Relaxed structures: Na2CdGeO4

In Na2CdGeO4, every Cd atom was replaced by Mg, Zn or Hg. Each began in the structure of Na2CdGeO4, and the atoms and the lattice relaxed within its symmetry.

Na2MgGeO4 (Pmm2), held on the lattice of Na2CdGeO4, relaxed in PBEsol (VASP):
{"group": "Pmm2", "cell": {"a": 2.976, "b": 4.3, "c": 7.24}, "sites": [["Ge", "1d", 0.5, 0.5, 0.8863], ["Mg", "1a", 0, 0, 0.1326], ["Na", "1a", 0, 0, 0.5983], ["Na", "1d", 0.5, 0.5, 0.3638], ["O", "1b", 0, 0.5, 0.0637], ["O", "1b", 0, 0.5, 0.7154], ["O", "1c", 0.5, 0, 0.3247], ["O", "1c", 0.5, 0, 0.9151]]}
